Monoclinic HfTiS2Se2 from first principles

The starting structure is that of HfSe2 (P-3m1), with 1/2 of the Se replaced by S and 1/2 of the Hf replaced by Ti in one ordered arrangement.

VASP relaxed the cell in HSE06+D3, with PBE PAW potentials (S, Ti_sv, Se, Hf_pv), a 450 eV cutoff, Gaussian smearing of 0.1 eV, 25% exact exchange screened at 0.2 1/Å, Pulay mixing, and energies, forces and stresses corrected to twice the k-points along each axis by r2SCAN's change. That geometry also served for r2SCAN (our DFT code) and SCAN+rVV10 (VASP). A copy was also relaxed with r2SCAN+D3(BJ) (our DFT code).

Computing times, on virtual CPUs of a shared AMD EPYC server
Method | k-points | One run
HSE06+D3 (VASP) | 4×3×4 | not given
r2SCAN+D3(BJ) (our DFT code) | 11×7×11 | 2.7 min on 1 CPU
r2SCAN (our DFT code) | 11×7×11 | 1.7 min on 1 CPU
SCAN+rVV10 (VASP) | 11×7×11 | not given
One run is the wall time to compute the 6-atom cell from scratch, at fixed geometry with those k-points, plus any analysis of its bands, orbitals and charges, which differs between methods. Semilocal runs correct the energies, forces and stresses of HSE06+D3 (VASP) for a coarse k-mesh, and a single run's time leaves them out.

The formation energy's elemental references include the S8 molecule. HSE06+D3 (VASP): In tests on layered crystals, this functional mostly had a layer's own lattice within 1%, but put the layers 2 to 3% too far apart. SCAN+rVV10 is the meta-GGA SCAN with nonlocal correlation for dispersion forces. SCAN+rVV10 typically makes a semiconductor's gap 0.8 eV too narrow. The HSE06+D3 k-mesh is coarse, which can put its gap about 0.05 eV off.

data_HfTiS2Se2
_symmetry_space_group_name_H-M 'C2/m'
_symmetry_Int_Tables_number 12
_cell_length_a 13.662
_cell_length_b 3.576
_cell_length_c 6.184
_cell_angle_alpha 90
_cell_angle_beta 116.88
_cell_angle_gamma 90
loop_
_atom_site_label
_atom_site_fract_x
_atom_site_fract_y
_atom_site_fract_z
S1 0.1143 0 0.7921
Ti1 0 0 0
Se1 0.6275 0 0.282
Hf1 0 0.5 0.5

At 0 K, rVV10 in our DFT code finds it unstable, with imaginary vibration at the zone centre (down to 104i cm⁻¹).

Method | Band gap (eV) | Formation energy (eV/atom) | Volume per atom (Å³)
HSE06+D3 | 0.66 | n/a | 22.46
r2SCAN+D3(BJ) | 0.19 | −1.575 | 22.16
r2SCAN | 0.18 | n/a | n/a
SCAN+rVV10 | 0.19 | n/a | n/a

In HSE06+D3 the valence edge is mainly Se p and S p; the conduction edge is mainly Ti d.